Cubic Ho2V2O7 from first principles

The starting structure is Materials Project mp-1178177.

VASP relaxed the atoms and the lattice in PBE+U, with PBE PAW potentials (O, V_pv, Ho_3), a 520 eV cutoff, Gaussian smearing of 0.05 eV, U = 3.25 eV on V d and 4×4×4 k-points along the computed cell's own vectors. r2SCAN was run once at that geometry, with no U, from the same starting spins. The spins are collinear and spin–orbit coupling is left out, so no moment has an orbital part. An atom's moment is the part within a sphere round it, so the atoms' moments needn't add up to the cell's. In a test, such moments on V to Ni lay typically 0.2 to 0.4 μB from measured ordered moments. In a test, a search of spin orders like the one below ended with antiparallel spins for three in four known antiferromagnets, and with parallel ones for seven in eight ferromagnets.

Computing times, on virtual CPUs of a shared Intel Xeon server
Method | k-points | Work | Runs | Total CPU time
PBE+U (VASP) | 4×4×4 | 1 cell of 22 atoms, relaxed | 4 | 62 min
r2SCAN (VASP) | 4×4×4 | 1 cell of 22 atoms, fixed geometry | 1 | 23 min
A total includes any relaxation, mostly from another method's geometry, and further runs for band edges, spin states, other properties or references, whose cells and meshes can differ.

The 4f electrons of Ho are frozen in the core, as in Ho³⁺, so no computed moment includes theirs. By Hund's rules the free ion has 10 μB, from spin and orbit together, and a crystal's field can lower that. The PBE+U formation energy is against the pure elements, each relaxed by the same method but with no U on V. It includes the fitted corrections of Wang et al. (2021) that the Materials Project uses: −0.687 eV for each O and −1.700 eV for each V. In a test on known compounds, such values lay typically 0.05 eV per atom from measured enthalpies, and over 0.18 in one case of ten. It doesn't show whether the crystal is stable against other compounds.

Property | Method and value
Net spin moment of the 22-atom cell, without the 4f electrons of Ho | PBE+U gives 4.00 μB, r2SCAN gives 4.00 μB
Formation energy | PBE+U gives −3.251 eV/atom
Volume | PBE+U gives 11.65 Å³ per atom

In PBE+U the state given has parallel spins, and a gap at the computed k-points. Its spins started with sizes of 3 μB on V. The crystal was first relaxed from a start with parallel spins, and two other patterns of signs were then tried at that geometry. The first state is the one given. The nearest other had antiparallel spins that don't cancel, with a net moment of 2.00 μB for this cell, and lay 8 meV per atom of V above it. So small a difference leaves the true order open. The relaxation kept the symmetry of the atoms and their starting spins. Any distortions of under 0.02 Å were then averaged out.

The crystal is cubic, Fd-3m (No. 227, origin choice 1), with a = 10.084 Å. These and the sites are of the conventional cell, and the computed one has 22 atoms.

Element | Site | Position | Spin moment in PBE+U, without the 4f electrons of Ho (μB) | Spin moment in r2SCAN, without the 4f electrons of Ho (μB)
O | 8a | 0, 0, 0 | 0.00 | 0.00
O | 48f | 0, 0, 0.2929 | −0.03 | −0.03
V | 16d | 0.1250, 0.1250, 0.6250 | 1.04 | 1.02
Ho | 16c | 0.1250, 0.1250, 0.1250 | 0.01 | 0.01